Relaxed structures: MgZn2HgSe4

Biaxial strain was applied to MgZn2HgSe4 in the (001) plane. Positive strain is tensile. Indices refer to the conventional cell of the ordered crystal (Pmm2). On the tetragonal axes of the simpler crystal in which Mg and Hg aren't told apart, (001) is of the type {001}. The atoms and the rest of the lattice relaxed, so that the only stress is the imposed one.

MgZn2HgSe4 (Pmm2), relaxed in PBE+D3(BJ) (SIESTA):
{"group": "Pmm2", "cell": {"a": 4.143, "b": 8.153, "c": 5.902}, "sites": [["Hg", "1c", 0.5, 0, 0.5055], ["Mg", "1d", 0.5, 0.5, 0.4997], ["Se", "1a", 0, 0, 0.7821], ["Se", "1b", 0, 0.5, 0.7546], ["Se", "2h", 0.5, 0.2559, 0.2275], ["Zn", "2g", 0, 0.2572, 0.0016]]}

MgZn2HgSe4 (Pmm2), -1% biaxial strain in the (001) plane, relaxed in PBE (VASP):
{"group": "Pmm2", "cell": {"a": 4.139, "b": 8.249, "c": 6.06}, "sites": [["Hg", "1c", 0.5, 0, 0.4965], ["Mg", "1d", 0.5, 0.5, 0.5039], ["Se", "1a", 0, 0, 0.7803], ["Se", "1b", 0, 0.5, 0.7581], ["Se", "2h", 0.5, 0.2599, 0.2304], ["Zn", "2g", 0, 0.2543, 0.0002]]}

MgZn2HgSe4 (Pmm2), -0.5% biaxial strain in the (001) plane, relaxed in PBE (VASP):
{"group": "Pmm2", "cell": {"a": 4.16, "b": 8.29, "c": 6.024}, "sites": [["Hg", "1c", 0.5, 0, 0.4968], ["Mg", "1d", 0.5, 0.5, 0.5038], ["Se", "1a", 0, 0, 0.7804], ["Se", "1b", 0, 0.5, 0.758], ["Se", "2h", 0.5, 0.2597, 0.2303], ["Zn", "2g", 0, 0.2543, 0.0002]]}

MgZn2HgSe4 (Pmm2), +0.5% biaxial strain in the (001) plane, relaxed in PBE (VASP):
{"group": "Pmm2", "cell": {"a": 4.201, "b": 8.374, "c": 5.951}, "sites": [["Hg", "1c", 0.5, 0, 0.4973], ["Mg", "1d", 0.5, 0.5, 0.5035], ["Se", "1a", 0, 0, 0.7807], ["Se", "1b", 0, 0.5, 0.7578], ["Se", "2h", 0.5, 0.2593, 0.2302], ["Zn", "2g", 0, 0.2543, 0.0002]]}

MgZn2HgSe4 (Pmm2), +1% biaxial strain in the (001) plane, relaxed in PBE (VASP):
{"group": "Pmm2", "cell": {"a": 4.222, "b": 8.415, "c": 5.914}, "sites": [["Hg", "1c", 0.5, 0, 0.4975], ["Mg", "1d", 0.5, 0.5, 0.5033], ["Se", "1a", 0, 0, 0.7809], ["Se", "1b", 0, 0.5, 0.7576], ["Se", "2h", 0.5, 0.2592, 0.2301], ["Zn", "2g", 0, 0.2543, 0.0002]]}

MgZn2HgSe4 (Pmm2), +1% biaxial strain in the (001) plane, relaxed in r2SCAN (GPAW):
{"group": "Pmm2", "cell": {"a": 4.167, "b": 8.308, "c": 5.856}, "sites": [["Hg", "1c", 0.5, 0, 0.4968], ["Mg", "1d", 0.5, 0.5, 0.5036], ["Se", "1a", 0, 0, 0.7827], ["Se", "1b", 0, 0.5, 0.7596], ["Se", "2h", 0.5, 0.2593, 0.2285], ["Zn", "2g", 0, 0.2539, 0.0002]]}

MgZn2HgSe4 (Pmm2), +1% biaxial strain in the (001) plane, relaxed in PBE+D3(BJ) (SIESTA):
{"group": "Pmm2", "cell": {"a": 4.185, "b": 8.237, "c": 5.816}, "sites": [["Hg", "1c", 0.5, 0, 0.5062], ["Mg", "1d", 0.5, 0.5, 0.4993], ["Se", "1a", 0, 0, 0.7826], ["Se", "1b", 0, 0.5, 0.7545], ["Se", "2h", 0.5, 0.2556, 0.2272], ["Zn", "2g", 0, 0.2572, 0.0015]]}

MgZn2HgSe4 (Pmm2), +1% biaxial strain in the (001) plane, other dimensions held, relaxed in PBE (VASP):
{"group": "Pmm2", "cell": {"a": 4.222, "b": 8.415, "c": 5.988}, "sites": [["Hg", "1c", 0.5, 0, 0.4975], ["Mg", "1d", 0.5, 0.5, 0.5033], ["Se", "1a", 0, 0, 0.7805], ["Se", "1b", 0, 0.5, 0.758], ["Se", "2h", 0.5, 0.2591, 0.2302], ["Zn", "2g", 0, 0.2542, 0.0002]]}
